Relaxed structures: Fe5Ge

Films of Fe5Ge with (11-20) faces were cut to different thicknesses. Each has the bulk's composition, and bare surfaces. The in-plane lattice was held at the bulk's, and all atoms relaxed.

The (11-20) surface of Fe5Ge (P-3m1), 4.0 Å film, spin-polarized, relaxed in PBEsol:
12
Lattice="4.8763 0 0 0 6.8854 0 0 0 14.9876" pbc="T T F"
Ge 2.438 3.443 6.241
Fe 4.04 1.161 6.49
Fe 0.836 5.725 6.49
Fe 1.592 1.138 6.594
Fe 0 3.443 6.615
Fe 3.284 5.748 6.594
Fe 0 0 8.373
Fe 3.284 2.305 8.394
Fe 1.592 4.581 8.394
Fe 0.836 2.282 8.498
Fe 4.04 4.603 8.498
Ge 2.438 0 8.746

The (11-20) surface of Fe5Ge (P-3m1), 4.0 Å film, spin-polarized, relaxed in r2SCAN:
12
Lattice="5.0038 0 0 0 7.0486 0 0 0 14.9876" pbc="T T F"
Ge 2.502 3.524 6.272
Fe 1.552 1.209 6.509
Fe 4.08 1.208 6.468
Fe 0.924 5.84 6.468
Fe 3.452 5.839 6.509
Fe 0 3.524 6.658
Fe 0 0 8.33
Fe 0.924 2.316 8.519
Fe 3.452 2.315 8.479
Fe 1.552 4.733 8.479
Fe 4.08 4.733 8.519
Ge 2.502 0 8.716

The (11-20) surface of Fe5Ge (P-3m1), 6.0 Å film, spin-polarized, relaxed in PBEsol:
18
Lattice="4.8763 0 0 0 6.8854 0 0 0 16.9752" pbc="T T F"
Ge 2.438 3.443 6.305
Fe 1.516 1.177 6.515
Fe 4.013 1.172 6.546
Fe 0 3.443 6.524
Fe 0.864 5.713 6.546
Fe 3.36 5.708 6.515
Fe 0 0 8.488
Ge 2.438 0 8.488
Fe 0.795 2.306 8.488
Fe 3.233 2.332 8.488
Fe 1.644 4.553 8.488
Fe 4.082 4.579 8.488
Fe 4.013 1.172 10.429
Fe 0.864 5.713 10.429
Fe 1.516 1.177 10.46
Fe 0 3.443 10.451
Fe 3.36 5.708 10.46
Ge 2.438 3.443 10.67

The (11-20) surface of Fe5Ge (P-3m1), 6.0 Å film, spin-polarized, relaxed in r2SCAN:
18
Lattice="5.0038 0 0 0 7.0486 0 0 0 16.9752" pbc="T T F"
Ge 2.502 3.524 6.322
Fe 1.507 1.212 6.44
Fe 3.497 5.837 6.44
Fe 4.059 1.204 6.532
Fe 0 3.524 6.492
Fe 0.945 5.845 6.532
Fe 0 0 8.488
Ge 2.502 0 8.488
Fe 0.821 2.36 8.488
Fe 3.328 2.379 8.488
Fe 1.676 4.67 8.488
Fe 4.183 4.688 8.488
Fe 4.059 1.204 10.443
Fe 0.945 5.845 10.443
Fe 1.507 1.212 10.535
Fe 0 3.524 10.483
Fe 3.497 5.837 10.535
Ge 2.502 3.524 10.653

The (11-20) surface of Fe5Ge (P-3m1), 8.0 Å film, spin-polarized, relaxed in PBEsol:
24
Lattice="4.8763 0 0 0 6.8854 0 0 0 18.9629" pbc="T T F"
Ge 2.438 3.443 6.305
Fe 1.529 1.177 6.521
Fe 4.028 1.161 6.52
Fe 0 3.443 6.54
Fe 0.848 5.724 6.52
Fe 3.348 5.708 6.521
Fe 0 0 8.456
Ge 2.438 0 8.497
Fe 0.815 2.297 8.504
Fe 3.273 2.313 8.454
Fe 1.603 4.573 8.454
Fe 4.062 4.588 8.504
Fe 1.603 1.13 10.509
Fe 4.062 1.146 10.459
Fe 0 3.443 10.507
Ge 2.438 3.443 10.465
Fe 0.815 5.74 10.459
Fe 3.273 5.756 10.509
Fe 0 0 12.423
Fe 0.848 2.281 12.443
Fe 3.348 2.265 12.442
Fe 1.529 4.62 12.442
Fe 4.028 4.604 12.443
Ge 2.438 0 12.658

The (11-20) surface of Fe5Ge (P-3m1), 8.0 Å film, spin-polarized, relaxed in r2SCAN:
24
Lattice="5.0038 0 0 0 7.0486 0 0 0 18.9629" pbc="T T F"
Ge 2.502 3.524 6.247
Fe 1.49 1.237 6.431
Fe 3.514 5.811 6.431
Fe 4.039 1.209 6.484
Fe 0 3.524 6.53
Fe 0.965 5.84 6.484
Fe 0 0 8.388
Ge 2.502 0 8.45
Fe 0.844 2.352 8.501
Fe 3.366 2.375 8.452
Fe 1.638 4.674 8.452
Fe 4.159 4.697 8.501
Fe 1.638 1.15 10.511
Fe 4.159 1.173 10.462
Ge 2.502 3.524 10.513
Fe 0.844 5.876 10.462
Fe 3.366 5.899 10.511
Fe 0 3.524 10.575
Fe 0 0 12.433
Fe 0.965 2.315 12.479
Fe 3.514 2.287 12.532
Fe 4.039 4.733 12.479
Fe 1.49 4.761 12.532
Ge 2.502 0 12.716
